Trigonal LaY2Ga6 from first principles

This crystal was modelled from UGa2 (P6/mmm) by replacing U by Ca, then replacing Ca by La, then replacing 66.7% of the La by Y in an ordered pattern.

How was it computed?
The geometry is from r2SCAN (our DFT code, 500 eV cutoff) under symmetry constraints. Single-point runs followed with AM05 (VASP). Values from PBEsol (our DFT code) and the machine-learned potential SevenNet-0 follow a separate relaxation.

Computing times, on virtual CPUs of a shared AMD EPYC server
Method | k-points | One run
r2SCAN (our DFT code) | 6×6×6 | 44 s on 1 CPU
r2SCAN (VASP) | 6×6×6 | not given
PBEsol (our DFT code) | 6×6×6 | 30 s on 1 CPU
AM05 (VASP) | 6×6×6 | not given
SCAN (GPAW) | 6×6×6 | not given
SevenNet-0 | n/a | under 1 s on 1 CPU
One run is the wall time to compute the 9-atom cell from scratch, at fixed geometry with those k-points, plus any analysis of its bands, orbitals and charges, which differs between methods.

The density of states is a broadened average over interpolated bands, and can be 20% or more from the value at the Fermi level itself.

What does the calculation predict?
Property | r2SCAN | PBEsol | SevenNet-0 | AM05
Formation energy (eV/atom) | −0.787 | −0.712 | −0.678 | n/a
Volume per atom (Å³) | 21.88 | 21.19 | 22.15 | n/a
Bulk modulus (GPa) | 79 | 79 | 72 | n/a
Density of states within 0.4 eV of E_F (states/eV per atom) | 0.40 | 0.48 | n/a | 0.47
Shear modulus (GPa) | 59 | 58 | 20 | n/a
Debye temperature from elasticity (K) | 364 | 357 | 214 | n/a

It has no band gap in r2SCAN, and the states at the Fermi level are mainly Y d and Ga p.

What is known of its stability?
At 0 K, PBEsol finds no imaginary vibration at the zone centre. Its r2SCAN energy of mixing from LaGa2 and YGa2 in the P6/mmm structure is +12 meV/atom.

Where are the atoms?
The crystal is trigonal (R-3m). Its primitive cell in fractional coordinates:
a, b, c = 5.993, 5.993, 5.993 Å; α, β, γ = 75.16°, 75.16°, 75.16°
Ga 0.1653 0.5014 0.8333
Ga 0.5014 0.8333 0.1653
Ga 0.8333 0.1653 0.5014
Ga 0.5014 0.1653 0.8333
Ga 0.8333 0.5014 0.1653
Ga 0.1653 0.8333 0.5014
Y 0.0005 0.0005 0.0005
Y 0.6661 0.6661 0.6661
La 0.3333 0.3333 0.3333